Relaxed structures: SnGe

In SnGe, every Sn atom was replaced by Ta, Pt or Pb. Each began in the structure of SnGe, and the atoms and the lattice relaxed within its symmetry.

SnGe (F-43m), relaxed in PBE (VASP):
{"group": "F-43m", "cell": {"a": 6.214}, "sites": [["Ge", "4b", 0, 0, 0.5], ["Sn", "4d", 0.25, 0.25, 0.75]]}

SnGe (F-43m), relaxed in revPBE (GPAW):
{"group": "F-43m", "cell": {"a": 6.253}, "sites": [["Ge", "4b", 0, 0, 0.5], ["Sn", "4d", 0.25, 0.25, 0.75]]}

SnGe (F-43m), relaxed in PBEsol (CP2K):
{"group": "F-43m", "cell": {"a": 6.227}, "sites": [["Ge", "4b", 0, 0, 0.5], ["Sn", "4d", 0.25, 0.25, 0.75]]}

TaGe (F-43m), unstable to distortion according to a learned potential, relaxed in PBE (VASP):
{"group": "F-43m", "cell": {"a": 5.851}, "sites": [["Ge", "4b", 0, 0, 0.5], ["Ta", "4d", 0.25, 0.25, 0.75]]}

TaGe (F-43m), unstable to distortion according to a learned potential, relaxed in revPBE (GPAW):
{"group": "F-43m", "cell": {"a": 5.89}, "sites": [["Ge", "4b", 0, 0, 0.5], ["Ta", "4d", 0.25, 0.25, 0.75]]}

TaGe (F-43m), unstable to distortion according to a learned potential, relaxed in PBEsol (CP2K):
{"group": "F-43m", "cell": {"a": 5.82}, "sites": [["Ge", "4b", 0, 0, 0.5], ["Ta", "4d", 0.25, 0.25, 0.75]]}

PtGe (F-43m), unstable to distortion according to a learned potential, relaxed in PBE (VASP):
{"group": "F-43m", "cell": {"a": 5.628}, "sites": [["Ge", "4b", 0, 0, 0.5], ["Pt", "4d", 0.25, 0.25, 0.75]]}

PtGe (F-43m), unstable to distortion according to a learned potential, relaxed in revPBE (GPAW):
{"group": "F-43m", "cell": {"a": 5.66}, "sites": [["Ge", "4b", 0, 0, 0.5], ["Pt", "4d", 0.25, 0.25, 0.75]]}

PtGe (F-43m), unstable to distortion according to a learned potential, relaxed in r2SCAN (GPAW):
{"group": "F-43m", "cell": {"a": 5.562}, "sites": [["Ge", "4b", 0, 0, 0.5], ["Pt", "4d", 0.25, 0.25, 0.75]]}

PtGe (F-43m), unstable to distortion according to a learned potential, relaxed in PBEsol (CP2K):
{"group": "F-43m", "cell": {"a": 5.592}, "sites": [["Ge", "4b", 0, 0, 0.5], ["Pt", "4d", 0.25, 0.25, 0.75]]}

PbGe (F-43m), relaxed in PBE (VASP):
{"group": "F-43m", "cell": {"a": 6.444}, "sites": [["Ge", "4b", 0, 0, 0.5], ["Pb", "4d", 0.25, 0.25, 0.75]]}

PbGe (F-43m), relaxed in revPBE (GPAW):
{"group": "F-43m", "cell": {"a": 6.484}, "sites": [["Ge", "4b", 0, 0, 0.5], ["Pb", "4d", 0.25, 0.25, 0.75]]}

PbGe (F-43m), relaxed in PBEsol (CP2K):
{"group": "F-43m", "cell": {"a": 6.404}, "sites": [["Ge", "4b", 0, 0, 0.5], ["Pb", "4d", 0.25, 0.25, 0.75]]}

PtGe (F-43m), held on the lattice of SnGe, relaxed in PBE (VASP):
{"group": "F-43m", "cell": {"a": 6.214}, "sites": [["Ge", "4b", 0, 0, 0.5], ["Pt", "4d", 0.25, 0.25, 0.75]]}

PtGe (F-43m), held on the lattice of SnGe, relaxed in revPBE (GPAW):
{"group": "F-43m", "cell": {"a": 6.253}, "sites": [["Ge", "4b", 0, 0, 0.5], ["Pt", "4d", 0.25, 0.25, 0.75]]}

PtGe (F-43m), held on the lattice of SnGe, relaxed in r2SCAN (GPAW):
{"group": "F-43m", "cell": {"a": 6.119}, "sites": [["Ge", "4b", 0, 0, 0.5], ["Pt", "4d", 0.25, 0.25, 0.75]]}

PtGe (F-43m), held on the lattice of SnGe, relaxed in PBEsol (CP2K):
{"group": "F-43m", "cell": {"a": 6.227}, "sites": [["Ge", "4b", 0, 0, 0.5], ["Pt", "4d", 0.25, 0.25, 0.75]]}
